Relaxed structures: Hf5C2N3

In Hf5C2N3, one N atom in 9 (site 1 of 2) was replaced by B, O or S. All runs used one cell of 30 atoms, in which the atoms and the lattice relaxed.

Hf5C2N3 (C2/m), relaxed in PBE (VASP):
{"group": "C2/m", "cell": {"a": 10.749, "b": 3.241, "c": 7.938, "beta": 119.57}, "sites": [["C", "4i", 0.1999, 0, 0.7979], ["Hf", "2c", 0, 0, 0.5], ["Hf", "4i", 0.1026, 0.5, 0.8997], ["Hf", "4i", 0.1999, 0, 0.2966], ["N", "2a", 0, 0, 0], ["N", "4i", 0.1012, 0.5, 0.4024]]}

B substituting for N (site 1 of 2) in Hf5C2N3 (C2/m), 1 in 9, relaxed in PBE (VASP):
30
Lattice="5.4004 -4.8814 -0.0043 5.4004 4.8814 -0.0043 -3.9331 0 6.933" pbc="T T T"
N 5.4 -1.64 0.022
N 5.4 1.64 0.022
Hf 3.902 -3.246 0.693
Hf 3.899 0 0.691
Hf 3.902 3.246 0.693
C 2.449 -1.639 1.376
C 7.853 0 1.406
C 2.449 1.639 1.376
Hf 6.396 -1.633 2.06
Hf 0.997 0 2.055
Hf 6.396 1.633 2.06
N 4.898 -3.259 2.763
N 4.934 0 2.77
N 4.898 3.259 2.763
Hf 3.439 -1.629 3.458
Hf -1.959 0 3.477
Hf 3.439 1.629 3.458
N 1.962 -3.284 4.142
N 1.962 3.284 4.142
B 1.957 0 4.156
Hf 0.475 -1.628 4.865
Hf 5.862 0 4.86
Hf 0.475 1.628 4.865
C 4.429 -1.625 5.542
C -1 0 5.541
C 4.429 1.625 5.542
Hf 2.969 -3.253 6.228
Hf 2.949 0 6.245
Hf 2.969 3.253 6.228
N 6.854 0 6.9

O substituting for N (site 1 of 2) in Hf5C2N3 (C2/m), 1 in 9, relaxed in PBE (VASP):
30
Lattice="5.3777 -4.8644 -0.0033 5.3777 4.8644 -0.0033 -3.9153 0 6.9088" pbc="T T T"
N 0.004 0 0.003
Hf 3.879 -3.238 0.691
Hf 3.879 0 0.692
Hf 3.879 3.238 0.691
C 2.43 -1.614 1.403
C 7.811 0 1.393
C 2.43 1.614 1.403
Hf 6.368 -1.625 2.042
Hf 0.953 0 1.99
Hf 6.368 1.625 2.042
N 4.902 -3.239 2.783
N 4.884 0 2.782
N 4.902 3.239 2.783
Hf 3.459 -1.67 3.429
Hf 8.794 0 3.446
Hf 3.459 1.67 3.429
N 1.944 -3.225 4.128
O 1.949 0 4.116
N 1.944 3.225 4.128
Hf 0.439 -1.664 4.885
Hf 5.861 0 4.859
Hf 0.439 1.664 4.885
C 4.397 -1.617 5.502
C -0.964 0 5.507
C 4.397 1.617 5.502
Hf 2.96 -3.236 6.213
Hf 2.96 3.236 6.213
Hf 2.99 0 6.254
N 1.464 -1.613 6.897
N 1.464 1.613 6.897

S substituting for N (site 1 of 2) in Hf5C2N3 (C2/m), 1 in 9, relaxed in PBE (VASP):
30
Lattice="5.4313 -4.9078 -0.0069 5.4313 4.9078 -0.0069 -3.9589 0 6.9809" pbc="T T T"
N 5.421 -1.643 0.01
N 5.421 1.643 0.01
Hf 3.909 -3.271 0.694
Hf 3.91 0 0.699
Hf 3.909 3.271 0.694
C 2.461 -1.638 1.395
C 7.902 0 1.441
C 2.461 1.638 1.395
Hf 0.928 0 1.91
Hf 6.439 -1.64 2.063
Hf 6.439 1.64 2.063
N 4.967 -3.288 2.787
N 4.951 0 2.792
N 4.967 3.288 2.787
Hf 3.545 -1.748 3.428
Hf 3.545 1.748 3.428
Hf -1.974 0 3.496
N 1.964 -3.277 4.168
S 1.962 0 4.162
N 1.964 3.277 4.168
Hf 5.909 0 4.898
Hf 0.397 -1.728 4.983
Hf 0.397 1.728 4.983
C 4.419 -1.612 5.57
C -0.995 0 5.579
C 4.419 1.612 5.57
Hf 2.986 -3.261 6.265
Hf 2.986 3.261 6.265
Hf 3.041 0 6.394
N 6.89 0 6.918
